Crystal record: TiAl3Cu (Cm)

This crystal was derived from TiCu4 (I4/m) by replacing 75% of the Cu by Al in an ordered pattern.

How was it computed?
Structure relaxed by PBEsol in the program VASP. Also run on that structure: r2SCAN (GPAW).

Computing times, on virtual CPUs of a shared Intel Xeon server
Method | k-points | One run
PBEsol (VASP) | 11×11×11 | not given
r2SCAN (GPAW) | 11×11×11 | 3.7 min on 8 CPUs
One run is the wall time to compute the 5-atom cell from scratch, at fixed geometry with those k-points, plus any analysis of its bands, orbitals and charges, which differs between methods.

A machine-learned potential finds that this structure, once disturbed, distorts and gains at least 33 meV per atom. The density of states is a broadened average over interpolated bands, and can be 20% or more from the value at the Fermi level itself.

What does the calculation predict?
Method | Formation energy (eV/atom) | Volume per atom (Å³) | Density of states within 0.4 eV of E_F (states/eV per atom)
PBEsol | −0.176 | 14.92 | 0.64
r2SCAN | n/a | n/a | 0.58

It has no band gap in PBEsol, and the states at the Fermi level are mainly Ti d. The force field EAM disagrees on the volume per atom, giving 16.06 Å³. The machine-learned potential MACE-MPA-0 has no result, as it relaxes the crystal to another structure.

Where are the atoms?
{"space_group": "Cm (No. 8)", "abc_angstrom": [8.54, 3.854, 6.173], "angles": [90, 132.75, 90], "sites": [["Ti", "2a", 0.0023, 0, 0.0001], ["Al", "2a", 0.4061, 0, 0.2102], ["Cu", "2a", 0.5862, 0, 0.7744], ["Al", "2a", 0.2071, 0, 0.618], ["Al", "2a", 0.7984, 0, 0.3973]]}